Computed properties of IrSbS (Pmn21)

The starting structure is that of CoSbS (Pmn2_1), with Co replaced by Ir.

Method
LDA: plane-wave DFT (VASP), gave the structure
PBE0@PBE: hybrid DFT (GPAW), at the LDA geometry
PET-OMAD-S: machine-learned potential, relaxed for itself
SCAN: meta-GGA DFT (VASP), at the LDA geometry

Computing times, on virtual CPUs of a shared server
Method | k-points | One run
LDA (VASP) | 7×6×5 | not given
SCAN (VASP) | 7×6×5 | not given
PBE0@PBE (GPAW) | 4×3×3 | 2.6 min on 2 CPUs
PET-OMAD-S | n/a | under 1 s on 1 CPU
One run is the wall time to compute the 6-atom cell from scratch, at fixed geometry with those k-points, plus any analysis of its bands, orbitals and charges, which differs between methods.

The PBE0@PBE k-mesh misses a band edge, which was reached by a step of 0.34 eV along the LDA bands. Spin-orbit coupling is left out of the properties listed below, though the crystal holds Ir. The formation energy's elemental references include the S8 molecule. In LDA, the valence edge lies off the points of symmetry and was only roughly located, which at times puts the hole mass 10% or more off.

Structure
Orthorhombic, Pmn21 (No. 31), with a = 3.837 Å, b = 4.890 Å, c = 6.008 Å
S 2a (0, 0.454, 0.629)
Sb 2a (0, 0.038, 0.378)
Ir 2a (0, 0.275, 0.000)

Properties
Property | Method and value
Band gap (eV) | LDA gives 0.45, PBE0@PBE gives 1.79, SCAN gives 0.69
Formation energy (eV/atom) | LDA gives −0.565, PET-OMAD-S gives −0.484
Volume per atom (Å³) | LDA gives 18.79, PET-OMAD-S gives 18.98
Bulk modulus (GPa) | LDA gives 158, PET-OMAD-S gives 138
Harmonic-mean electron mass (m_e) | LDA gives 0.491, SCAN gives 0.500
Harmonic-mean hole mass (m_e) | LDA gives 0.47, SCAN gives 0.45

In LDA the gap is indirect; the valence edge is mainly S p and Ir d; the conduction edge is mainly Ir d. Local-orbital revPBE in the program SIESTA disagrees on the formation energy, giving −0.319 eV/atom.

Stability
At 0 K, LDA finds no imaginary vibration at the zone centre.